Computed properties of Au2AgPd (P-6m2)

This crystal was built from Au2AgIn (P-6m2; itself made from Ag by substitution) by replacing In by Pd.

We optimised the atoms and lattice with plane-wave PBE in VASP, keeping the symmetry. For comparison we relaxed it with the machine-learned potential SevenNet-l3i5.

Computing times, on virtual CPUs of a shared server
Method | k-points | One run
PBE (VASP) | 15×15×4 | 37 s on 1 CPU
r2SCAN (VASP) | 15×15×4 | 4.6 min on 1 CPU
SevenNet-l3i5 | n/a | under 1 s on 1 CPU
One run is the wall time to compute the 4-atom cell from scratch, at fixed geometry with those k-points, plus any analysis of its bands, orbitals and charges, which differs between methods.

The density of states is a broadened average over interpolated bands, and can be 20% or more from the value at the Fermi level itself. The Fermi velocity is from interpolated bands, which at times puts it 10 to 20% too low.

data_Au2AgPd
_symmetry_space_group_name_H-M 'P-6m2'
_symmetry_Int_Tables_number 187
_cell_length_a 2.897
_cell_length_b 2.897
_cell_length_c 9.466
_cell_angle_alpha 90
_cell_angle_beta 90
_cell_angle_gamma 120
loop_
_atom_site_label
_atom_site_fract_x
_atom_site_fract_y
_atom_site_fract_z
Ag1 0 0 0
Pd1 0.3333 0.6667 0.5
Au1 0.6667 0.3333 0.2544

Property | PBE | SevenNet-l3i5
Formation energy (eV/atom) | −0.056 | −0.056
Volume per atom (Å³) | 17.20 | 17.43
Bulk modulus (GPa) | n/a | 145
Density of states at E_F (states/eV per atom) | 0.40 | n/a
Mean Fermi velocity (10⁵ m/s) | 8.1 | n/a

It has no band gap in PBE.

At 0 K, SevenNet-l3i5 finds no imaginary vibration in a supercell of 64 atoms.